Relaxed structures: Y6ScGaN8

One point defect at a time was put into Y6ScGaN8: Y vacancy (site 3 of 4); Li interstitial. The perfect cell has 32 atoms. Its lattice was held, and the atoms relaxed.

Y6ScGaN8 (P2/m), relaxed in r2SCAN:
{"group": "P2/m", "cell": {"a": 5.906, "b": 3.369, "c": 11.105, "beta": 99.39}, "sites": [["Ga", "1a", 0, 0, 0], ["N", "2m", 0.1263, 0, 0.3696], ["N", "2m", 0.3865, 0, 0.1163], ["N", "2n", 0.1218, 0.5, 0.8914], ["N", "2n", 0.372, 0.5, 0.63], ["Sc", "1e", 0.5, 0.5, 0], ["Y", "1f", 0, 0.5, 0.5], ["Y", "1g", 0.5, 0, 0.5], ["Y", "2m", 0.2463, 0, 0.76], ["Y", "2n", 0.2505, 0.5, 0.2382]]}

Y6ScGaN8 (P2/m), relaxed in r2SCAN+D3(BJ)-ATM:
{"group": "P2/m", "cell": {"a": 5.89, "b": 3.362, "c": 11.08, "beta": 99.43}, "sites": [["Ga", "1a", 0, 0, 0], ["N", "2m", 0.1261, 0, 0.3696], ["N", "2m", 0.3856, 0, 0.116], ["N", "2n", 0.1221, 0.5, 0.8915], ["N", "2n", 0.3722, 0.5, 0.6301], ["Sc", "1e", 0.5, 0.5, 0], ["Y", "1f", 0, 0.5, 0.5], ["Y", "1g", 0.5, 0, 0.5], ["Y", "2m", 0.2465, 0, 0.7601], ["Y", "2n", 0.2502, 0.5, 0.2381]]}

A neutral Y vacancy (site 3 of 4) in Y6ScGaN8 (P2/m), 32-atom cell, spin-polarized, relaxed in r2SCAN:
31
Lattice="0 -6.739 0 5.9062 -3.3695 0.0421 -1.8894 3.3695 10.9435" pbc="T T T"
Sc 2.998 -5.054 0.098
N 4.959 -8.424 1.181
N 4.914 -5.054 1.324
N 2.157 -6.752 1.374
N 2.157 -3.356 1.374
Y 1.074 -5.054 2.589
Y 1.031 -1.685 2.562
Y 4.027 -6.737 2.678
Y 4.027 -3.371 2.678
N 0.09 -3.372 4.046
N 0.09 0.003 4.046
N 3.03 -5.054 4.128
N 3.015 -1.685 4.103
Y -0.917 -5.054 5.426
Y 2.041 -6.72 5.549
Y 2.041 -3.389 5.549
Y -0.933 -1.685 5.527
N 4.06 -6.834 6.837
N 0.891 -5.054 6.823
N 4.06 -3.274 6.837
N 1.033 -1.685 6.947
Y 0.025 -3.367 8.361
Y 3.015 -1.685 8.379
Y 0.025 -0.003 8.361
N -0.924 1.685 9.676
N 1.959 -3.3 9.802
N 1.959 -0.069 9.802
N -0.956 -1.685 9.883
Ga 3.71 -6.497 10.736
Ga 3.71 -3.612 10.736
Sc 1.027 1.685 10.938

A neutral Y vacancy (site 3 of 4) in Y6ScGaN8 (P2/m), 32-atom cell, spin-polarized, relaxed in PBEsol (doubtful):
31
Lattice="0 -6.6957 0 5.8652 -3.3478 0.0421 -1.8757 3.3478 10.8584" pbc="T T T"
Sc 2.956 -5.022 0.076
N 4.916 -8.37 1.189
N 4.898 -5.022 1.283
N 2.147 -6.706 1.355
N 2.147 -3.337 1.355
Y 1.065 -5.022 2.576
Y 1.04 -1.674 2.552
Y 4.006 -6.692 2.662
Y 4.006 -3.351 2.662
N 0.1 -3.34 3.993
N 2.982 -1.674 4.044
N 0.1 -0.008 3.993
N 3.008 -5.022 4.09
Y -0.918 -5.022 5.393
Y 2.026 -6.67 5.525
Y 2.026 -3.373 5.525
Y -0.941 -1.674 5.504
N 4.027 -6.795 6.781
N 0.877 -5.022 6.772
N 4.027 -3.248 6.781
N 1.018 -1.674 6.889
Y 0.005 -3.351 8.287
Y 2.985 -1.674 8.29
Y 0.005 0.003 8.287
N -0.945 1.674 9.625
N 1.931 -3.276 9.729
N 1.931 -0.071 9.729
N -0.933 -1.674 9.828
Ga 3.715 -6.514 10.672
Ga 3.715 -3.53 10.672
Sc 1.07 -5.022 10.843

A neutral Y vacancy (site 3 of 4) in Y6ScGaN8 (P2/m), 32-atom cell, spin-polarized, relaxed in r2SCAN+D3(BJ)-ATM:
31
Lattice="0 -6.7249 0 5.8898 -3.3624 0.0398 -1.8883 3.3624 10.9174" pbc="T T T"
Sc 2.984 -5.044 0.092
N 4.946 -8.406 1.179
N 4.906 -5.044 1.308
N 2.148 -6.736 1.365
N 2.148 -3.351 1.365
Y 1.068 -5.044 2.582
Y 1.03 -1.681 2.553
Y 4.016 -6.722 2.668
Y 4.016 -3.365 2.668
N 0.088 -3.364 4.035
N 0.088 0.002 4.035
N 3.019 -5.044 4.115
N 3.004 -1.681 4.088
Y -0.919 -5.044 5.414
Y 2.031 -6.705 5.535
Y 2.031 -3.382 5.535
Y -0.934 -1.681 5.514
N 4.044 -6.819 6.821
N 0.886 -5.044 6.81
N 4.044 -3.268 6.821
N 1.026 -1.681 6.93
Y 0.018 -3.359 8.343
Y 0.018 -0.003 8.343
Y 2.999 -1.681 8.356
N -0.934 1.681 9.664
N 1.951 -3.295 9.776
N 1.951 -0.067 9.776
N -0.956 -1.681 9.86
Ga 3.707 -6.499 10.716
Ga 3.707 -3.588 10.716
Sc 1.033 1.681 10.907

A neutral Li interstitial in Y6ScGaN8 (P2/m), 32-atom cell, relaxed in r2SCAN (doubtful: a reported test of magnetic order or of stability may not show what is said of it):
33
Lattice="0 -6.739 0 5.9062 -3.3695 0.0421 -1.8894 3.3695 10.9435" pbc="T T T"
Sc 3.003 -5.116 0.088
Sc 2.948 -1.772 0.062
Li 0.643 -0.957 0.386
N 4.995 -8.411 1.277
N 2.161 -6.848 1.308
N 5.039 -5.198 1.288
N 2.235 -3.447 1.33
Y 1.132 -5.136 2.623
Y 4.078 -6.823 2.711
Y 4.123 -3.482 2.677
Y 1.166 -1.81 2.745
N 3.103 -5.124 4.084
N 0.153 -3.451 4.069
N 3.106 -1.768 4.104
N 0.164 -0.075 4.057
Y 2.108 -3.426 5.473
Y -0.833 -1.749 5.466
Y 2.105 -0.063 5.475
Y -0.839 1.622 5.464
N 4.075 -6.777 6.928
N 1.1 -5.104 6.903
N 4.081 -3.399 6.912
N 1.119 -1.749 6.935
Y 3.04 -5.029 8.153
Y 0.105 -3.425 8.326
Y 3.091 -1.681 8.311
Y 0.112 -0.058 8.297
N 2.105 -3.367 9.714
N -0.884 -1.713 9.667
N 2.115 0.067 9.705
N -0.848 1.52 9.726
Ga 3.631 -5.904 10.671
Ga 3.789 -3.116 10.854

A neutral Li interstitial in Y6ScGaN8 (P2/m), 32-atom cell, relaxed in PBEsol (doubtful: a reported test of magnetic order or of stability may not show what is said of it):
33
Lattice="0 -6.6957 0 5.8652 -3.3478 0.0421 -1.8757 3.3478 10.8584" pbc="T T T"
Sc 2.978 -1.726 0.044
Sc 3.007 -5.069 0.083
Li 0.688 -1.084 0.415
N 4.966 -8.329 1.229
N 2.148 -6.793 1.294
N 4.992 -5.154 1.26
N 2.211 -3.398 1.312
Y 1.128 -5.091 2.598
Y 4.052 -6.761 2.691
Y 4.096 -3.443 2.653
Y 1.168 -1.784 2.74
N 3.079 -5.075 4.044
N 0.148 -3.418 4.035
N 0.159 -0.058 4.024
N 3.086 -1.742 4.07
Y 2.088 -6.745 5.442
Y -0.838 -5.073 5.423
Y 2.089 -3.395 5.44
Y -0.834 -1.725 5.429
N 1.085 -5.057 6.849
N 4.037 -6.724 6.877
N 4.043 -3.372 6.858
N 1.105 -1.725 6.876
Y 3.011 -4.994 8.116
Y 0.107 -0.046 8.233
Y 0.092 -3.39 8.27
Y 3.067 -1.675 8.26
N 2.062 -3.352 9.629
N -0.919 -1.652 9.615
N 2.071 0.047 9.617
N -0.836 1.545 9.618
Ga 3.634 -6.015 10.607
Ga 3.793 -3.228 10.778

A neutral Li interstitial in Y6ScGaN8 (P2/m), 32-atom cell, relaxed in r2SCAN+D3(BJ)-ATM (doubtful: a reported test of magnetic order or of stability may not show what is said of it):
33
Lattice="0 -6.7249 0 5.8898 -3.3624 0.0398 -1.8883 3.3624 10.9174" pbc="T T T"
Sc 3.002 -5.101 0.084
Sc 2.953 -1.755 0.055
Li 0.653 -0.994 0.393
N 4.983 -8.382 1.258
N 2.152 -6.829 1.301
N 5.022 -5.186 1.276
N 2.222 -3.431 1.321
Y 1.128 -5.121 2.612
Y 4.065 -6.803 2.703
Y 4.11 -3.469 2.666
Y 1.162 -1.803 2.739
N 0.159 -0.07 4.046
N 3.091 -5.108 4.07
N 0.149 -3.44 4.058
N 3.096 -1.76 4.091
Y -0.84 -5.103 5.451
Y 2.098 -3.416 5.461
Y -0.835 -1.742 5.454
Y 2.096 -0.059 5.464
N 4.059 -6.76 6.911
N 1.092 -5.089 6.887
N 4.065 -3.39 6.894
N 1.112 -1.742 6.917
Y 3.028 -5.016 8.141
Y 0.098 -3.415 8.31
Y 3.08 -1.68 8.296
Y 0.109 -0.055 8.278
N 2.089 -3.363 9.689
N -0.897 -1.694 9.653
N 2.101 0.06 9.68
N -0.847 1.524 9.696
Ga 3.626 -5.936 10.651
Ga 3.787 -3.15 10.831
